Tetragonal Hf3ZrCN3 from first principles

The starting structure is that of HfN (Fm-3m), with 1/4 of the Hf replaced by Zr and 1/4 of the N replaced by C in one ordered arrangement.

Method
We optimised the atoms and lattice with plane-wave r2SCAN, keeping the symmetry. For comparison we relaxed it with PBEsol and the machine-learned potential MACE-MPA-0.

Computing times, on virtual CPUs of a shared AMD EPYC server
Method | k-points | One run
r2SCAN | 11×11×4 | 60 s on 1 CPU
PBEsol | 11×11×4 | 40 s on 1 CPU
r2SCAN+D3(BJ)-ATM+SOC | 11×11×4 | 1.9 min on 1 CPU
HSE06 | 9×9×3 | 34 s on 4 CPUs
HISS | 9×9×3 | 48 s on 4 CPUs
MACE-MPA-0 | n/a | under 1 s on 1 CPU
One run is the wall time to compute the 8-atom cell from scratch, at fixed geometry with those k-points, plus any analysis of its bands, orbitals and charges, which differs between methods.

The formation energy's elemental references include diamond-cubic C. The resistivity is only the part that phonons cause in a perfect, ordered crystal, by the Boltzmann equation with harmonic phonons and no thermal expansion. In tests, half of 74 compounds measured 1.1 to 2 times r2SCAN's value, or 1.2 to 2.1 times PBEsol's, in part from their defects. A quarter measured more, carbides often several times as much, and a few about a third less than was computed. Spin-orbit coupling is left out, and can matter with Hf: in tests with Ta, W, Re, Ir and Pt, leaving it out put the resistivity 4 to 36% low. The mean over directions is the inverse of the mean conductivity, and is near a polycrystal's value.

Properties
Property | r2SCAN | PBEsol | MACE-MPA-0
Formation energy (eV/atom) | −1.723 | −1.680 | −1.626
Volume per atom (Å³) | 11.96 | 11.73 | 11.96
Resistivity from phonons at 300 K (mean over directions), in μΩ cm | 18.6 | 14.9 | n/a
Bulk modulus (GPa) | n/a | 270 | 273

It has no band gap in r2SCAN, and the states at the Fermi level are mainly Hf d. It has none in HSE06 or HISS either.

Stability
At 0 K, r2SCAN finds no imaginary vibration in a supercell of 256 atoms.

Structure
The crystal is tetragonal, P4/mmm (No. 123), with a = 3.234 Å, c = 9.148 Å. Its sites are C 1a (0, 0, 0); N 2h (1/2, 1/2, 0.257), 1b (0, 0, 1/2); Zr 1c (1/2, 1/2, 0); Hf 2g (0, 0, 0.245), 1d (1/2, 1/2, 1/2).